TiSnNbS6 (Cm)

TiSnNbS6 was derived from TiSnPtSe6 (Cm; itself made from PtSe2 by substitution) by replacing Pt by Nb, then replacing Se by S.

PBE+D3(BJ): plane-wave DFT (VASP), gave the structure

Computing times, on virtual CPUs of a shared Intel Xeon (Granite Rapids) server
Method | k-points | One run
PBE+D3(BJ) (VASP) | 8×5×8 | not given
r2SCAN (our DFT code) | 8×5×8 | 3.3 min on 1 CPU
One run is the wall time to compute the 9-atom cell from scratch, at fixed geometry with those k-points, plus any analysis of its bands, orbitals and charges, which differs between methods.

The density of states is a broadened average over interpolated bands, and can be 20% or more from the value at the Fermi level itself. In a related crystal, the density of states at E_F still moved on a denser k-mesh. The formation energy's elemental references include the S8 molecule.

data_TiSnNbS6
_symmetry_space_group_name_H-M 'Cm'
_symmetry_Int_Tables_number 8
_cell_length_a 18.466
_cell_length_b 3.452
_cell_length_c 5.598
_cell_angle_alpha 90
_cell_angle_beta 90.32
_cell_angle_gamma 90
loop_
_atom_site_label
_atom_site_fract_x
_atom_site_fract_y
_atom_site_fract_z
Ti1 0.9956 0 0.9961
S1 0.8897 0 0.7343
S2 0.4462 0 0.2636
S3 0.2302 0 0.7434
S4 0.7839 0 0.2577
S5 0.5463 0 0.7441
S6 0.1012 0 0.2585
Sn1 0.6641 0 0.9963
Nb1 0.3429 0 0.006

Property | PBE+D3(BJ)
Formation energy (eV/atom) | −0.979
Volume per atom (Å³) | 19.83
Density of states at E_F (states/eV per atom) | 0.30

It has no band gap in PBE+D3(BJ), and the states at the Fermi level are mainly Nb d, Ti d and S p.